Computed properties of ZrTiPtSe6 (R3)

ZrTiPtSe6 was modelled from ZrSnPtSe6 (R3; itself made from SnSe2 by substitution) by replacing Sn by Ti.

rev-vdW-DF2: plane-wave DFT (VASP), gave the structure

Computing times, on virtual CPUs of a shared server
Method | k-points | One run
rev-vdW-DF2 (VASP) | 6×6×6 | 3.6 min on 8 CPUs
One run is the wall time to compute the 9-atom cell from scratch, at fixed geometry with those k-points, plus any analysis of its bands, orbitals and charges, which differs between methods.

A machine-learned potential finds that this structure, once disturbed, distorts and gains at least 6 meV per atom. Spin-orbit coupling is left out of the properties listed below, though the crystal holds Pt.

The crystal is trigonal (R3). Its primitive cell in fractional coordinates:
a, b, c = 7.131, 7.131, 7.131 Å; α, β, γ = 51.78°, 51.78°, 51.78°
Se 0.7506 0.1023 0.4025
Se 0.2323 0.9301 0.5822
Se 0.4025 0.7506 0.1023
Se 0.9301 0.5822 0.2323
Se 0.1023 0.4025 0.7506
Se 0.5822 0.2323 0.9301
Zr 0.6668 0.6668 0.6668
Ti 0.3328 0.3328 0.3328
Pt 0.0003 0.0003 0.0003

Zr has 6 Se at 2.68 to 2.69 Å; Ti has 6 Se at 2.56 to 2.57 Å; Pt has 6 Se at 2.57 Å.

Method | Band gap (eV) | Formation energy (eV/atom) | Volume per atom (Å³)
rev-vdW-DF2 | 0.23 | −0.900 | 22.98